Relaxed structures: GeSi3

One point defect at a time was put into GeSi3: Si vacancy (site 2 of 12); Si vacancy (site 10 of 12); Si vacancy (site 11 of 12). The perfect cell has 32 atoms. Its lattice was held, and the atoms relaxed.

GeSi3 (Pm), relaxed in PBEsol:
{"group": "Pm", "cell": {"a": 6.693, "b": 3.867, "c": 12.772, "beta": 90.01}, "sites": [["Ge", "1a", 0.6615, 0, 0.4657], ["Ge", "1b", 0.8338, 0.5, 0.7225], ["Ge", "1b", 0.8342, 0.5, 0.0311], ["Ge", "1b", 0.8375, 0.5, 0.5309], ["Si", "1a", 0.3293, 0, 0.5323], ["Si", "1a", 0.332, 0, 0.2175], ["Si", "1a", 0.3325, 0, 0.0319], ["Si", "1a", 0.3327, 0, 0.7185], ["Si", "1a", 0.6611, 0, 0.7836], ["Si", "1a", 0.6617, 0, 0.9686], ["Si", "1a", 0.6653, 0, 0.2776], ["Si", "1b", 0.1682, 0.5, 0.2813], ["Si", "1b", 0.1716, 0.5, 0.4675], ["Si", "1b", 0.1719, 0.5, 0.9682], ["Si", "1b", 0.1722, 0.5, 0.7828], ["Si", "1b", 0.8346, 0.5, 0.22]]}

A neutral Si vacancy (site 2 of 12) in GeSi3 (Pm), 32-atom cell, relaxed in PBEsol:
31
Lattice="-6.6927 -3.8665 -0.0008 6.6927 -3.8665 0.0008 0.0015 3.8665 12.7724" pbc="T T T"
Si -2.228 -3.891 0.254
Si 4.465 -3.842 0.254
Ge 1.159 -1.933 0.252
Ge 1.142 -5.8 0.855
Si 4.532 -3.957 2.597
Si -2.161 -3.776 2.597
Si 0.993 -1.933 2.633
Si -1.135 -1.933 3.641
Si 2.57 -3.3 3.654
Si 4.874 -1.933 3.713
Si 2.57 -0.566 3.654
Ge 2.282 -3.828 5.955
Si -1.157 -1.933 6.005
Si 5.458 -1.933 5.99
Ge 2.282 -0.038 5.955
Ge -5.629 -1.933 6.631
Ge 1.074 -1.933 6.821
Si -2.214 -3.851 6.862
Si -2.214 -0.015 6.862
Ge 1.124 1.933 9.139
Ge 1.115 -1.933 9.246
Si -2.229 -0.019 9.225
Si 4.464 0.019 9.226
Si -1.133 1.933 9.949
Si -4.44 -0.006 10.016
Si 2.253 0.006 10.016
Si -1.128 -1.933 10.053
Si -1.124 1.933 12.312
Si -0.985 -1.933 12.414
Si 2.206 -0.122 12.385
Si -4.487 0.122 12.384

A neutral Si vacancy (site 10 of 12) in GeSi3 (Pm), 32-atom cell, relaxed in PBEsol:
31
Lattice="-6.6927 -3.8665 -0.0008 6.6927 -3.8665 0.0008 0.0015 3.8665 12.7724" pbc="T T T"
Ge 1.094 -5.85 0.336
Si -2.405 -3.867 0.29
Ge 1.094 -1.883 0.336
Si 4.438 -3.867 0.436
Si -2.287 -3.867 2.709
Si 1.109 -5.814 2.78
Si 4.475 -3.867 2.809
Si 1.109 -1.919 2.78
Si 2.232 -3.867 3.534
Si -1.128 -5.768 3.558
Si -4.475 -3.867 3.586
Si -1.128 -1.965 3.558
Ge 2.316 -3.867 5.962
Si -1.089 -1.971 5.958
Si 5.604 -1.895 5.959
Ge 2.241 0 6.009
Si -2.206 -3.867 6.791
Si -2.105 0 6.764
Ge 1.121 -1.97 6.897
Ge -5.571 -1.897 6.896
Si -1.94 0 9.11
Si 4.428 0 9.166
Ge 1.158 -2.06 9.395
Ge 1.158 2.06 9.395
Si -1.166 -1.983 10.054
Si 2.248 0 10.051
Si -1.166 1.983 10.054
Si -4.55 0 11.97
Si -1.202 -1.916 12.405
Si 2.24 0 12.401
Si -1.202 1.916 12.405

A neutral Si vacancy (site 11 of 12) in GeSi3 (Pm), 32-atom cell, spin-polarized, relaxed in PBEsol:
31
Lattice="-6.6927 -3.8665 -0.0008 6.6927 -3.8665 0.0008 0.0015 3.8665 12.7724" pbc="T T T"
Ge 1.092 -5.801 0.379
Si -2.23 -3.867 0.404
Si 4.464 -3.867 0.366
Ge 1.092 -1.932 0.379
Si 1.101 -5.788 2.823
Si -2.212 -3.867 2.796
Si 4.473 -3.867 2.751
Si 1.101 -1.945 2.823
Si -4.451 -3.867 3.532
Si -1.131 -5.82 3.627
Si 2.27 -3.867 3.583
Si -1.131 -1.913 3.627
Ge 2.277 0 5.936
Ge 2.373 -3.867 6.026
Si 5.529 -1.988 6.037
Si -1.164 -1.879 6.037
Si -2.196 -3.867 6.785
Ge -5.599 -1.923 6.777
Ge 1.093 -1.944 6.778
Si -2.169 0 7.135
Ge 1.103 -1.954 9.22
Si 4.43 0 9.153
Ge 1.103 1.954 9.22
Si -1.21 -1.895 9.903
Si -4.285 0 9.93
Si -1.21 1.895 9.903
Si 2.236 0 9.995
Si -1.163 -1.925 12.292
Si -4.429 0 12.314
Si -1.163 1.925 12.292
Si 2.255 0 12.36
